Relaxed structures: ScBiS2

Films of ScBiS2 with (010) faces were cut to different thicknesses. Each has the bulk's composition, and bare surfaces. Indices refer to the conventional cell of the ordered crystal (C2/c). On the hexagonal axes of the simpler crystal in which Sc and Bi aren't told apart, (010) is of the type {11-20}. The in-plane lattice was held at the bulk's, and all atoms relaxed.

The (010) surface of ScBiS2 (C2/c), 3.6 Å film, relaxed in r2SCAN:
16
Lattice="6.3941 0.0009 0 -2.1206 16.8075 0 0 0 15.1985" pbc="T T F"
S 4.453 2.755 6.492
S 0.88 5.65 6.492
S 0.196 11.158 6.492
S 3.017 14.054 6.492
Bi 4.796 0.001 7.131
Bi 0.538 8.404 7.131
Sc 2.667 4.202 7.359
Sc -1.59 12.606 7.359
Sc -0.53 4.202 7.839
Sc 1.607 12.606 7.839
Bi 1.599 0 8.067
Bi 3.735 8.404 8.068
S 1.256 2.754 8.706
S 4.077 5.65 8.706
S 3.393 11.158 8.706
S -0.18 14.054 8.706

The (010) surface of ScBiS2 (C2/c), 3.6 Å film, relaxed in PBEsol:
16
Lattice="6.2936 0.0003 0 -2.0886 16.7109 0 0 0 15.1985" pbc="T T F"
S 4.45 2.729 6.522
S 0.799 5.626 6.522
S 0.259 11.085 6.522
S 2.902 13.982 6.522
Bi 4.72 0 7.139
Bi 0.529 8.356 7.137
Sc 2.625 4.178 7.265
Sc -1.566 12.533 7.265
Sc -0.522 4.178 7.933
Sc 1.58 12.533 7.933
Bi 1.573 0 8.06
Bi 3.676 8.356 8.061
S 1.303 2.729 8.676
S 3.946 5.626 8.676
S 3.406 11.085 8.676
S -0.245 13.982 8.676

The (010) surface of ScBiS2 (C2/c), 5.5 Å film, relaxed in r2SCAN:
24
Lattice="6.3941 0.0009 0 -2.1206 16.8075 0 0 0 17.0164" pbc="T T F"
S 4.682 2.825 6.606
S 0.652 5.58 6.606
S 0.424 11.228 6.606
S 2.789 13.984 6.606
Sc 2.667 4.202 6.828
Sc -1.59 12.606 6.828
Bi 4.796 0.001 6.991
Bi 0.538 8.404 6.991
Bi 1.599 0 8.508
S 1.57 2.761 8.508
Sc -0.53 4.202 8.508
S 3.764 5.643 8.508
Bi 3.735 8.404 8.508
S 3.707 11.166 8.508
Sc 1.607 12.606 8.508
S -0.493 14.047 8.508
Bi 4.796 0.001 10.025
Bi 0.538 8.404 10.025
Sc 2.667 4.202 10.188
Sc -1.59 12.606 10.188
S 4.682 2.825 10.411
S 0.652 5.58 10.411
S 0.424 11.228 10.411
S 2.789 13.984 10.411

The (010) surface of ScBiS2 (C2/c), 5.5 Å film, relaxed in PBEsol:
24
Lattice="6.2936 0.0003 0 -2.0886 16.7109 0 0 0 17.0164" pbc="T T F"
S 4.625 2.8 6.625
S 0.625 5.556 6.625
S 0.434 11.155 6.625
S 2.727 13.912 6.625
Sc 2.625 4.178 6.834
Sc -1.566 12.533 6.834
Bi 4.72 0 7
Bi 0.529 8.356 7
Bi 1.573 0 8.508
S 1.558 2.74 8.508
Sc -0.522 4.178 8.508
S 3.691 5.616 8.508
Bi 3.676 8.356 8.508
S 3.66 11.095 8.508
Sc 1.58 12.533 8.508
S -0.5 13.971 8.508
Bi 4.72 0 10.017
Bi 0.529 8.356 10.017
Sc 2.625 4.178 10.182
Sc -1.566 12.533 10.182
S 4.625 2.8 10.391
S 0.625 5.556 10.391
S 0.434 11.155 10.391
S 2.727 13.912 10.391

The (010) surface of ScBiS2 (C2/c), 7.3 Å film, relaxed in r2SCAN:
32
Lattice="6.3941 0.0009 0 -2.1206 16.8075 0 0 0 18.8342" pbc="T T F"
S 4.64 2.788 6.549
S 0.693 5.616 6.549
S 0.383 11.192 6.549
S 2.831 14.02 6.549
Sc 2.667 4.202 6.955
Sc -1.59 12.606 6.955
Bi 4.796 0.001 7.218
Bi 0.538 8.404 7.218
Sc -0.53 4.202 8.241
Sc 1.607 12.606 8.241
Bi 1.599 0 8.452
Bi 3.735 8.404 8.452
S 1.563 2.779 8.583
S 3.771 5.626 8.583
S 3.7 11.183 8.583
S -0.486 14.029 8.583
S 4.76 2.779 10.251
S 0.574 5.625 10.251
S 0.503 11.182 10.251
S 2.711 14.03 10.251
Bi 4.796 0.001 10.382
Bi 0.538 8.404 10.382
Sc 2.667 4.202 10.593
Sc -1.59 12.606 10.593
Bi 1.599 0 11.616
Bi 3.735 8.404 11.616
Sc -0.53 4.202 11.88
Sc 1.607 12.606 11.88
S 1.443 2.788 12.285
S 3.89 5.617 12.285
S 3.58 11.192 12.285
S -0.366 14.02 12.285

The (010) surface of ScBiS2 (C2/c), 7.3 Å film, relaxed in PBEsol:
32
Lattice="6.2936 0.0003 0 -2.0886 16.7109 0 0 0 18.8342" pbc="T T F"
S 4.58 2.754 6.59
S 0.669 5.601 6.59
S 0.389 11.11 6.59
S 2.772 13.957 6.59
Sc 2.624 4.178 6.965
Sc -1.566 12.533 6.965
Bi 4.72 0 7.238
Bi 0.529 8.356 7.238
Sc -0.522 4.178 8.277
Sc 1.581 12.533 8.277
Bi 1.573 0 8.455
Bi 3.676 8.356 8.455
S 1.551 2.758 8.594
S 3.698 5.598 8.594
S 3.654 11.114 8.594
S -0.492 13.953 8.594
S 4.697 2.758 10.24
S 0.551 5.597 10.24
S 0.507 11.114 10.24
S 2.654 13.953 10.24
Bi 4.72 0 10.379
Bi 0.529 8.356 10.379
Sc 2.624 4.178 10.557
Sc -1.566 12.533 10.557
Bi 1.573 0 11.596
Bi 3.676 8.356 11.596
Sc -0.522 4.178 11.87
Sc 1.581 12.533 11.87
S 1.433 2.754 12.244
S 3.816 5.602 12.244
S 3.536 11.11 12.244
S -0.375 13.957 12.244

The (010) surface of ScBiS2 (C2/c), 9.1 Å film, relaxed in r2SCAN:
40
Lattice="6.3941 0.0009 0 -2.1206 16.8075 0 0 0 20.6521" pbc="T T F"
S 4.657 2.806 6.538
S 0.677 5.598 6.538
S 0.4 11.21 6.538
S 2.814 14.003 6.538
Sc 2.667 4.202 6.836
Sc -1.59 12.606 6.836
Bi 4.796 0.001 7.031
Bi 0.538 8.404 7.031
Sc -0.53 4.202 8.329
Sc 1.607 12.606 8.329
S 1.578 2.76 8.491
S 3.756 5.644 8.491
S 3.715 11.165 8.491
S -0.501 14.048 8.491
Bi 1.599 0 8.619
Bi 3.735 8.404 8.619
Bi 4.796 0.001 10.326
S 4.828 2.823 10.326
Sc 2.667 4.202 10.326
S 0.506 5.582 10.326
Bi 0.538 8.404 10.326
S 0.571 11.226 10.326
Sc -1.59 12.606 10.326
S 2.643 13.986 10.326
Bi 1.599 0 12.033
Bi 3.735 8.404 12.033
S 1.578 2.76 12.161
S 3.756 5.644 12.161
S 3.715 11.165 12.161
S -0.501 14.048 12.161
Sc -0.53 4.202 12.323
Sc 1.607 12.606 12.323
Bi 4.796 0.001 13.621
Bi 0.538 8.404 13.621
Sc 2.667 4.202 13.816
Sc -1.59 12.606 13.816
S 4.657 2.806 14.115
S 0.677 5.598 14.115
S 0.4 11.21 14.115
S 2.814 14.003 14.115

The (010) surface of ScBiS2 (C2/c), 9.1 Å film, relaxed in PBEsol:
40
Lattice="6.2936 0.0003 0 -2.0886 16.7109 0 0 0 20.6521" pbc="T T F"
S 4.595 2.773 6.581
S 0.654 5.582 6.581
S 0.404 11.129 6.581
S 2.757 13.938 6.581
Sc 2.625 4.178 6.862
Sc -1.566 12.533 6.862
Bi 4.72 0 7.073
Bi 0.529 8.356 7.073
Sc -0.522 4.178 8.359
Sc 1.58 12.533 8.359
S 1.561 2.739 8.511
S 3.689 5.617 8.511
S 3.663 11.095 8.511
S -0.503 13.972 8.511
Bi 1.573 0 8.637
Bi 3.676 8.356 8.637
Bi 4.72 0 10.326
S 4.764 2.798 10.326
Sc 2.625 4.178 10.326
S 0.485 5.558 10.326
Bi 0.529 8.356 10.326
S 0.573 11.153 10.326
Sc -1.566 12.533 10.326
S 2.588 13.913 10.326
Bi 1.573 0 12.015
Bi 3.676 8.356 12.015
S 1.561 2.739 12.141
S 3.689 5.617 12.141
S 3.663 11.095 12.141
S -0.503 13.972 12.141
Sc -0.522 4.178 12.293
Sc 1.58 12.533 12.293
Bi 4.72 0 13.579
Bi 0.529 8.356 13.579
Sc 2.625 4.178 13.79
Sc -1.566 12.533 13.79
S 4.595 2.773 14.071
S 0.654 5.582 14.071
S 0.404 11.129 14.071
S 2.757 13.938 14.071
